Monoclinic NaLiCs2S2 from first principles

NaLiCs2S2 was modelled from NaLiH2S2 (C2) by replacing H by Cs.

Structure relaxed by PBEsol in the program Quantum ESPRESSO. Also run on that structure: the hybrid HSE06 (VASP). Relaxed separately: the machine-learned potential PET-OMAD-S.

Computing times, on virtual CPUs of a shared Intel Xeon server
Method | k-points | One run
PBEsol (Quantum ESPRESSO) | 5×5×3 | 3.8 min on 1 CPU
r2SCAN (VASP) | 5×5×3 | not given
MS-PBEl (VASP) | 5×5×3 | not given
B1WC (VASP) | 3×3×2 | not given
HSE06 (VASP) | 4×4×3 | not given
PET-OMAD-S | n/a | under 1 s on 1 CPU
One run is the wall time to compute the 6-atom cell from scratch, at fixed geometry with those k-points, plus any analysis of its bands, orbitals and charges, which differs between methods. Semilocal runs correct the energies, forces and stresses of HSE06 (VASP) for a coarse k-mesh, and a single run's time leaves them out.

An atom moved by 1.6 Å as the cell relaxed, so its bonds may not be those that it was built with. The cell's proportions changed by 40% as it relaxed. A machine-learned potential finds that this structure, once disturbed, distorts and gains at least 74 meV per atom. The formation energy's elemental references include the S8 molecule. The HSE06 k-mesh is coarse, which can put its gap about 0.05 eV off.

Property | PBEsol | HSE06 | PET-OMAD-S
Band gap (eV) | 1.91 | 2.98 | n/a
Formation energy (eV/atom) | −0.990 | n/a | −0.990
Volume per atom (Å³) | 32.26 | n/a | 32.35
Bulk modulus (GPa) | n/a | n/a | 16
Harmonic-mean electron mass (m_e) | 0.308 | 0.326 | n/a

In PBEsol the gap is indirect; the valence edge is mainly S p; the conduction edge is mainly Cs s and S s. MS-PBEl in the program VASP disagrees on the volume per atom, giving 36.20 Å³.

At 0 K, PET-OMAD-S finds it unstable, with imaginary vibration in a supercell of 48 atoms (down to 46i cm⁻¹).

The crystal is monoclinic (C2/m). Its primitive cell in POSCAR format:
NaLiCs2S2
1.0
4.0955 -3.4438 -0.1072
4.0955 3.4438 -0.1072
-0.2779 0 6.87
Cs Li Na S
2 1 1 2
Direct
0.4647 0.2867 0.2568
0.7133 0.5353 0.7432
0.089 0.911 0.5
0.089 0.911 0
0.8791 0.701 0.2672
0.299 0.1209 0.7328